Relaxed structures: SnGe

Biaxial strain was applied to SnGe in the (010) plane. Positive strain is tensile. The atoms and the rest of the lattice relaxed, so that the only stress is the imposed one.

SnGe (C2/m), relaxed in r2SCAN (VASP):
{"group": "C2/m", "cell": {"a": 6.208, "b": 5.62, "c": 6.153, "beta": 120.3}, "sites": [["Ge", "4i", 0.2169, 0.5, 0.2026], ["Sn", "4i", 0.2175, 0, 0.2908]]}

SnGe (C2/m), relaxed in revTPSS (VASP):
{"group": "C2/m", "cell": {"a": 6.119, "b": 5.576, "c": 5.991, "beta": 118.29}, "sites": [["Ge", "4i", 0.2236, 0.5, 0.1969], ["Sn", "4i", 0.2303, 0, 0.2892]]}

SnGe (C2/m), -1.2% biaxial strain in the (010) plane, relaxed in r2SCAN (VASP):
{"group": "C2/m", "cell": {"a": 6.14, "b": 5.637, "c": 6.067, "beta": 120.02}, "sites": [["Ge", "4i", 0.0116, 0.5, 0.7944], ["Sn", "4i", 0.0691, 0, 0.2877]]}

SnGe (C2/m), -1.2% biaxial strain in the (010) plane, relaxed in PBEsol (VASP):
{"group": "C2/m", "cell": {"a": 6.057, "b": 5.616, "c": 5.937, "beta": 118.61}, "sites": [["Ge", "4i", 0.2212, 0.5, 0.2027], ["Sn", "4i", 0.2284, 0, 0.2842]]}

SnGe (C2/m), -1.2% biaxial strain in the (010) plane, relaxed in revTPSS (VASP):
{"group": "C2/m", "cell": {"a": 6.046, "b": 5.61, "c": 5.922, "beta": 118.36}, "sites": [["Ge", "4i", 0.223, 0.5, 0.2026], ["Sn", "4i", 0.2304, 0, 0.2838]]}

SnGe (C2/m), -2.4% biaxial strain in the (010) plane, relaxed in r2SCAN (VASP):
{"group": "C2/m", "cell": {"a": 6.066, "b": 5.656, "c": 5.993, "beta": 120.02}, "sites": [["Ge", "4i", 0.0094, 0.5, 0.7918], ["Sn", "4i", 0.0632, 0, 0.2842]]}

SnGe (C2/m), -2.4% biaxial strain in the (010) plane, relaxed in PBEsol (VASP):
{"group": "C2/m", "cell": {"a": 5.983, "b": 5.632, "c": 5.865, "beta": 118.61}, "sites": [["Ge", "4i", 0.2215, 0.5, 0.2062], ["Sn", "4i", 0.2288, 0, 0.2814]]}

SnGe (C2/m), -2.4% biaxial strain in the (010) plane, relaxed in revTPSS (VASP):
{"group": "C2/m", "cell": {"a": 5.972, "b": 5.628, "c": 5.85, "beta": 118.36}, "sites": [["Ge", "4i", 0.223, 0.5, 0.2064], ["Sn", "4i", 0.2307, 0, 0.2806]]}

SnGe (C2/m), -3.6% biaxial strain in the (010) plane, relaxed in r2SCAN (VASP):
{"group": "C2/m", "cell": {"a": 5.991, "b": 5.67, "c": 5.92, "beta": 120.02}, "sites": [["Ge", "4i", 0.0076, 0.5, 0.7894], ["Sn", "4i", 0.0586, 0, 0.2815]]}

SnGe (C2/m), -3.6% biaxial strain in the (010) plane, relaxed in PBEsol (VASP):
{"group": "C2/m", "cell": {"a": 5.909, "b": 5.658, "c": 5.793, "beta": 118.61}, "sites": [["Ge", "4i", 0.2216, 0.5, 0.2089], ["Sn", "4i", 0.2291, 0, 0.2791]]}

SnGe (C2/m), -3.6% biaxial strain in the (010) plane, relaxed in revTPSS (VASP):
{"group": "C2/m", "cell": {"a": 5.899, "b": 5.65, "c": 5.778, "beta": 118.36}, "sites": [["Ge", "4i", 0.2235, 0.5, 0.2096], ["Sn", "4i", 0.2313, 0, 0.278]]}

SnGe (C2/m), -3.6% biaxial strain in the (010) plane, other dimensions held, relaxed in r2SCAN (VASP):
{"group": "C2/m", "cell": {"a": 5.991, "b": 5.617, "c": 5.92, "beta": 120.02}, "sites": [["Ge", "4i", 0.0097, 0.5, 0.7907], ["Sn", "4i", 0.0595, 0, 0.2826]]}

SnGe (C2/m), -3.6% biaxial strain in the (010) plane, other dimensions held, relaxed in PBEsol (VASP):
{"group": "C2/m", "cell": {"a": 5.909, "b": 5.586, "c": 5.793, "beta": 118.61}, "sites": [["Ge", "4i", 0.2226, 0.5, 0.2073], ["Sn", "4i", 0.2298, 0, 0.2806]]}

SnGe (C2/m), -3.6% biaxial strain in the (010) plane, other dimensions held, relaxed in revTPSS (VASP):
{"group": "C2/m", "cell": {"a": 5.899, "b": 5.577, "c": 5.778, "beta": 118.36}, "sites": [["Ge", "4i", 0.2242, 0.5, 0.2075], ["Sn", "4i", 0.2317, 0, 0.28]]}
